Ti3V3Al2C4 (P3m1)

This crystal was derived from Ti3Ta3Al2C4 (P3m1; itself made from Ta3AlC2 by substitution) by replacing Ta by V.

Method
Structure relaxed by PBE in the program VASP. Relaxed separately: the machine-learned potential PET-OMAD-S.

Computing times, on virtual CPUs of a shared server
Method | k-points | One run
PBE (VASP) | 13×13×2 | 4.1 min on 2 CPUs
PET-OMAD-S | n/a | under 1 s on 1 CPU
One run is the wall time to compute the 12-atom cell from scratch, at fixed geometry with those k-points, plus any analysis of its bands, orbitals and charges, which differs between methods.

The density of states is a broadened average over interpolated bands, and can be 20% or more from the value at the Fermi level itself. The formation energy's elemental references include diamond-cubic C.

Structure
The crystal is trigonal (P3m1). Its primitive cell in fractional coordinates:
a, b, c = 2.997, 2.997, 18.182 Å; α, β, γ = 90°, 90°, 120°
C 0.6667 0.3333 0.4325
C 0.6667 0.3333 0.0699
C 0.3333 0.6667 0.5761
C 0.3333 0.6667 0.9254
Al 0 0 0.2448
Al 0 0 0.7508
Ti 0.3333 0.6667 0.3712
Ti 0 0 0.5043
Ti 0 0 0.9973
V 0.3333 0.6667 0.1266
V 0.6667 0.3333 0.633
V 0.6667 0.3333 0.868

Properties
Method | Formation energy (eV/atom) | Volume per atom (Å³) | Bulk modulus (GPa) | Density of states within 0.4 eV of E_F (states/eV per atom)
PBE | −0.712 | 11.78 | n/a | 0.46
PET-OMAD-S | −0.732 | 11.46 | 171 | n/a

It has no band gap in PBE, and the states at the Fermi level are mainly V d and Ti d.

Stability
At 0 K, PET-OMAD-S finds no imaginary vibration in a supercell of 48 atoms.